Computed properties of PbSi4C5 (Cm)

PbSi4C5 was modelled from SnSi4C5 (Cm; itself made from SiC by substitution) by replacing Sn by Pb.

Method
VASP relaxed the cell in r2SCAN, with PBE PAW potentials (C, Si, Pb_d), a 520 eV cutoff, Gaussian smearing of 0.02 eV. That geometry also served for the hybrid HSE06@PBE (GPAW). A copy was also relaxed with PBEsol (VASP).

Computing times, on virtual CPUs of a shared Intel Xeon server
Method | k-points | One run
r2SCAN (VASP) | 8×8×8 | not given
r2SCAN (GPAW) | 8×8×8 | 5.6 min on 8 CPUs
PBEsol (VASP) | 8×8×8 | not given
TPSS (VASP) | 8×8×8 | not given
HSE06@PBE (GPAW) | 5×5×5 | 11 min on 6 CPUs
One run is the wall time to compute the 10-atom cell from scratch, at fixed geometry with those k-points, plus any analysis of its bands, orbitals and charges, which differs between methods.

Spin-orbit coupling is left out of the properties listed below, though the crystal holds Pb. The formation energy's elemental references include diamond-cubic C.

Structure
Monoclinic, Cm (No. 8), with a = 10.621 Å, b = 3.189 Å, c = 7.864 Å, β = 119.4°
C 2a (0.0063, 0, 0.994), 2a (0.5916, 0, 0.359), 2a (0.2294, 0, 0.848), 2a (0.8056, 0, 0.210), 2a (0.3696, 0, 0.593)
Si 2a (0.7904, 0, 0.442), 2a (0.4058, 0, 0.856), 2a (0.9948, 0, 0.231), 2a (0.2080, 0, 0.067)
Pb 2a (0.5985, 0, 0.649)

Stability
At 0 K, the machine-learned potential PET-OMat-S finds no imaginary vibration in a supercell of 80 atoms. In r2SCAN it is unstable against its elements.

Properties
Property | r2SCAN | HSE06@PBE | PBEsol
Band gap (eV) | 1.17 | 1.63 | 0.79
Formation energy (eV/atom) | 0.076 | n/a | 0.153
Volume per atom (Å³) | 11.60 | n/a | 11.58
Harmonic-mean electron mass (m_e) | 0.306 | n/a | 0.305
Harmonic-mean hole mass (m_e) | 0.61 | n/a | 0.61

In r2SCAN the gap is indirect; the valence edge is mainly C p. The tight-binding model GFN1-xTB disagrees on the harmonic-mean hole mass, giving 1.27 m_e.